Relaxed structures: GaIn3O6

In GaIn3O6, one Ga atom in 4 was replaced by Si or Ge. All runs used one cell of 40 atoms, in which the atoms and the lattice relaxed.

Si substituting for Ga in GaIn3O6 (R3), 1 in 4, relaxed in PBEsol (VASP):
{"group": "R3", "cell": {"a": 10.773, "c": 14.197}, "sites": [["Ga", "9b", 0.1666, 0.8322, 0.4808], ["In", "3a", 0, 0, 0.3676], ["In", "3a", 0, 0, 0.6422], ["In", "3a", 0, 0, 0.8581], ["In", "9b", 0.0004, 0.4996, 0.8575], ["In", "9b", 0.1669, 0.8296, 0.9726], ["In", "9b", 0.1685, 0.3375, 0.6964], ["O", "9b", 0.0141, 0.152, 0.0912], ["O", "9b", 0.023, 0.6733, 0.082], ["O", "9b", 0.0259, 0.8363, 0.5782], ["O", "9b", 0.0265, 0.3384, 0.5804], ["O", "9b", 0.1351, 0.1325, 0.2408], ["O", "9b", 0.1493, 0.4761, 0.0829], ["O", "9b", 0.1615, 0.6875, 0.5787], ["O", "9b", 0.1619, 0.013, 0.7512], ["Si", "3a", 0, 0, 0.1538]]}

Ge substituting for Ga in GaIn3O6 (R3), 1 in 4, relaxed in PBEsol (VASP):
{"group": "R3", "cell": {"a": 10.81, "c": 14.261}, "sites": [["Ga", "9b", 0.167, 0.8324, 0.4806], ["Ge", "3a", 0, 0, 0.1514], ["In", "3a", 0, 0, 0.3671], ["In", "3a", 0, 0, 0.6426], ["In", "3a", 0, 0, 0.858], ["In", "9b", 0.1661, 0.8325, 0.6949], ["In", "9b", 0.1669, 0.8319, 0.9739], ["In", "9b", 0.1674, 0.3358, 0.1911], ["O", "9b", 0.0165, 0.163, 0.0876], ["O", "9b", 0.0218, 0.6729, 0.0832], ["O", "9b", 0.0262, 0.3378, 0.5798], ["O", "9b", 0.0267, 0.8379, 0.5783], ["O", "9b", 0.1393, 0.1382, 0.244], ["O", "9b", 0.1501, 0.4776, 0.0834], ["O", "9b", 0.1614, 0.0138, 0.7512], ["O", "9b", 0.1622, 0.6881, 0.5791]]}
